LiNiSbO4 (Imma)

The starting structure is Materials Project mp-756254.

Method
VASP relaxed the atoms and the lattice in PBE+U, with PBE PAW potentials (Li_sv, O, Ni_pv, Sb), a 520 eV cutoff, Gaussian smearing of 0.05 eV, U = 6.2 eV on Ni d and 5×5×2 k-points along the computed cell's own vectors. r2SCAN was run once at that geometry, with no U, from the same starting spins. The spins are collinear and spin–orbit coupling is left out, so no moment has an orbital part. An atom's moment is the part within a sphere round it, so the atoms' moments needn't add up to the cell's. In a test, such moments on V to Ni lay typically 0.2 to 0.4 μB from measured ordered moments. In a test, a search of spin orders like the one below ended with antiparallel spins for three in four known antiferromagnets, and with parallel ones for seven in eight ferromagnets.

Computing times, on virtual CPUs of a shared server
Method | k-points | Work | Runs | Total CPU time
PBE+U (VASP) | 5×5×2 | 1 cell of 28 atoms, relaxed | 6 | 2.5 h
r2SCAN (VASP) | 5×5×2 | 1 cell of 28 atoms, fixed geometry | 1 | 92 min
A total includes any relaxation, mostly from another method's geometry, and further runs for band edges, spin states, other properties or references, whose cells and meshes can differ.

The PBE+U formation energy is against the pure elements, each relaxed by the same method but with no U on Ni. It includes the fitted corrections of Wang et al. (2021) that the Materials Project uses: −0.687 eV for each O and −2.541 eV for each Ni. In a test on known compounds, such values lay typically 0.05 eV per atom from measured enthalpies, and over 0.18 in one case of ten. It doesn't show whether the crystal is stable against other compounds.

Structure
The crystal is orthorhombic (Imma). Its 28-atom cell in POSCAR format:
LiNiSbO4
1.0
6.0365 0 0
3.0182 3.0999 4.3155
0 -6.1997 8.631
Li O Ni Sb
4 16 4 4
Direct
0.6969 0.6062 0.0531
0.3031 0.3938 0.9469
0.1969 0.6062 0.5531
0.8031 0.3938 0.4469
0.8966 0.7521 0.1261
0.8513 0.7521 0.6261
0.1487 0.2479 0.3739
0.1034 0.2479 0.8739
0.6266 0.7468 0.8541
0.3959 0.2082 0.6234
0.3734 0.2532 0.1459
0.6041 0.7918 0.3766
0.3966 0.7521 0.6261
0.3513 0.7521 0.1261
0.6487 0.2479 0.8739
0.6034 0.2479 0.3739
0.1266 0.7468 0.3541
0.8959 0.2082 0.1234
0.8734 0.2532 0.6459
0.1041 0.7918 0.8766
0.25 0 0.75
0.25 0 0.25
0.75 0 0.25
0.75 0 0.75
0.75 0.5 0.75
0 0 0
0.25 0.5 0.25
0.5 0 0.5

Spin moments in μB, in the same order of atoms:
PBE+U: 0.00 0.00 0.00 0.00 −0.03 0.03 −0.03 0.03 0.06 0.06 −0.06 −0.06 0.03 −0.03 0.03 −0.03 −0.06 −0.06 0.06 0.06 1.77 −1.77 −1.77 1.77 0.00 0.00 0.00 0.00
r2SCAN: 0.00 0.00 0.00 0.00 −0.05 0.05 −0.05 0.05 0.10 0.10 −0.10 −0.10 0.05 −0.05 0.05 −0.05 −0.10 −0.10 0.10 0.10 1.66 −1.66 −1.66 1.66 −0.01 0.00 0.01 0.00

Results
Net spin moment of the 28-atom cell: PBE+U gives 0.00 μB, r2SCAN gives 0.00 μB
Formation energy: PBE+U gives −1.893 eV/atom
Volume: PBE+U gives 11.54 Å³ per atom

In PBE+U the state given has antiparallel spins that cancel, and a gap at the computed k-points. Its spins started with sizes of 3 μB on Ni. The cell was doubled to hold this order. The crystal was first relaxed from a start with parallel spins, and two other patterns of signs were then tried at that geometry. The lower lay 2 meV per atom of Ni below the first state, so it was relaxed in its turn and is the one given. The first had parallel spins, with a net moment of 8.00 μB for this cell. So small a difference leaves the true order open. The relaxation kept the symmetry of the atoms and their starting spins. Any distortions of under 0.02 Å were then averaged out.